Relaxed structures: SnGe3SSe3

In SnGe3SSe3, a fraction x of the S atoms was replaced by Te. Every composition used one cell of 16 atoms with 2 of these sites, and the atoms and the lattice relaxed.

SnGe3TeSe3 (Pm), relaxed in rVV10:
{"group": "Pm", "cell": {"a": 4.771, "b": 4.056, "c": 11.323, "beta": 90.56}, "sites": [["Ge", "1a", 0.1332, 0, 0.1195], ["Ge", "1b", 0.6404, 0.5, 0.3674], ["Ge", "1b", 0.8491, 0.5, 0.8962], ["Se", "1a", 0.4973, 0, 0.8625], ["Se", "1a", 0.9954, 0, 0.3444], ["Se", "1b", 0.4895, 0.5, 0.1453], ["Sn", "1a", 0.4174, 0, 0.6123], ["Te", "1b", 0.9778, 0.5, 0.6524]]}
